Computed properties of Sn8Ge7Si (P3m1)

The starting structure is that of Ge (P6_3/mmc), with 1/2 of the Ge replaced by Sn and 1/16 of the Ge replaced by Si in one ordered arrangement.

We optimised the atoms and lattice with plane-wave r2SCAN in VASP, keeping the symmetry. We then ran the hybrid HSE06 (VASP) on the result. For comparison we relaxed it with PBEsol (VASP).

Computing times, on virtual CPUs of a shared AMD EPYC server
Method | k-points | One run
r2SCAN (VASP) | 8×8×1 | not given
r2SCAN (GPAW) | 8×8×1 | 26 min on 8 CPUs
PBEsol (VASP) | 8×8×1 | not given
HSE06 (VASP) | 8×8×1 | not given
One run is the wall time to compute the 16-atom cell from scratch, at fixed geometry with those k-points, plus any analysis of its bands, orbitals and charges, which differs between methods. HSE06 (VASP) takes its exact exchange from every second k-point along each axis.

HSE06 tends to make a metal's bands too wide and its moments too large, so a GGA is often nearer to measurement. The density of states is a broadened average over interpolated bands, and can be 20% or more from the value at the Fermi level itself.

data_Sn8Ge7Si
_symmetry_space_group_name_H-M 'P3m1'
_symmetry_Int_Tables_number 156
_cell_length_a 4.313
_cell_length_b 4.313
_cell_length_c 28.492
_cell_angle_alpha 90
_cell_angle_beta 90
_cell_angle_gamma 120
loop_
_atom_site_label
_atom_site_fract_x
_atom_site_fract_y
_atom_site_fract_z
Si1 0 0 0.2014
Ge1 0 0 0.0519
Ge2 0.6667 0.3333 0.3242
Ge3 0.3333 0.6667 0.0774
Ge4 0 0 0.7014
Ge5 0 0 0.7877
Ge6 0.3333 0.6667 0.6756
Ge7 0.3333 0.6667 0.588
Sn1 0 0 0.2927
Sn2 0 0 0.4576
Sn3 0.3333 0.6667 0.1718
Sn4 0.6667 0.3333 0.4171
Sn5 0 0 0.9591
Sn6 0 0 0.5565
Sn7 0.6667 0.3333 0.819
Sn8 0.6667 0.3333 0.9186

Method | Formation energy (eV/atom) | Volume per atom (Å³) | Density of states within 0.4 eV of E_F (states/eV per atom)
r2SCAN | 0.099 | 28.69 | 0.12
HSE06 | n/a | n/a | 0.07
PBEsol | 0.087 | 28.39 | 0.16

It has no band gap in r2SCAN, and the states at the Fermi level are mainly Sn p, Ge p and Ge s. It has none in HSE06 either.

At 0 K, the machine-learned potential PET-MAD-S 1.6 finds no imaginary vibration in a supercell of 64 atoms. In r2SCAN it is unstable against its elements.